Relaxed structures: TaFe2

In TaFe2, one Ta atom in 12 was replaced by Mn, Nb or Sn. All runs used one cell of 36 atoms, in which the atoms and the lattice relaxed.

TaFe2 (P63/mmc), spin-polarized, relaxed in PBE:
{"group": "P6_3/mmc", "cell": {"a": 4.786, "c": 7.846}, "sites": [["Fe", "2a", 0, 0, 0], ["Fe", "6h", 0.1682, 0.3365, 0.25], ["Ta", "4f", "1/3", "2/3", 0.5643]]}

Mn substituting for Ta in TaFe2 (P63/mmc), 1 in 12, spin-polarized, relaxed in PBE:
{"group": "P31m", "cell": {"a": 8.288, "c": 7.818}, "sites": [["Fe", "3c", 0, 0.1646, 0.7513], ["Fe", "3c", 0, 0.3314, 0.9985], ["Fe", "3c", 0, 0.3364, 0.4996], ["Fe", "3c", 0, 0.5018, 0.2479], ["Fe", "6d", 0.1654, 0.8315, 0.25], ["Fe", "6d", 0.1674, 0.5031, 0.7497], ["Mn", "1a", 0, 0, 0.4462], ["Ta", "1a", 0, 0, 0.0815], ["Ta", "2b", "1/3", "2/3", 0.0638], ["Ta", "2b", "1/3", "2/3", 0.4394], ["Ta", "3c", 0, 0.6685, 0.9337], ["Ta", "3c", 0, 0.6778, 0.5584]]}

Nb substituting for Ta in TaFe2 (P63/mmc), 1 in 12, spin-polarized, relaxed in PBE:
{"group": "P31m", "cell": {"a": 8.291, "c": 7.848}, "sites": [["Fe", "3c", 0, 0.1652, 0.7506], ["Fe", "3c", 0, 0.3334, 0.0003], ["Fe", "3c", 0, 0.3344, 0.5001], ["Fe", "3c", 0, 0.5017, 0.2501], ["Fe", "6d", 0.1655, 0.8314, 0.2497], ["Fe", "6d", 0.1681, 0.5018, 0.75], ["Nb", "1a", 0, 0, 0.4346], ["Ta", "1a", 0, 0, 0.0645], ["Ta", "2b", "1/3", "2/3", 0.064], ["Ta", "2b", "1/3", "2/3", 0.4363], ["Ta", "3c", 0, 0.6668, 0.9356], ["Ta", "3c", 0, 0.6682, 0.5639]]}

Sn substituting for Ta in TaFe2 (P63/mmc), 1 in 12, spin-polarized, relaxed in PBE:
{"group": "P31m", "cell": {"a": 8.316, "c": 7.853}, "sites": [["Fe", "3c", 0, 0.1667, 0.247], ["Fe", "3c", 0, 0.3337, 0.0025], ["Fe", "3c", 0, 0.3377, 0.4996], ["Fe", "3c", 0, 0.5018, 0.7519], ["Fe", "6d", 0.1669, 0.8304, 0.7516], ["Fe", "6d", 0.1681, 0.5029, 0.2495], ["Sn", "1a", 0, 0, 0.5599], ["Ta", "1a", 0, 0, 0.9325], ["Ta", "2b", "1/3", "2/3", 0.5636], ["Ta", "2b", "1/3", "2/3", 0.937], ["Ta", "3c", 0, 0.666, 0.435], ["Ta", "3c", 0, 0.6682, 0.0639]]}
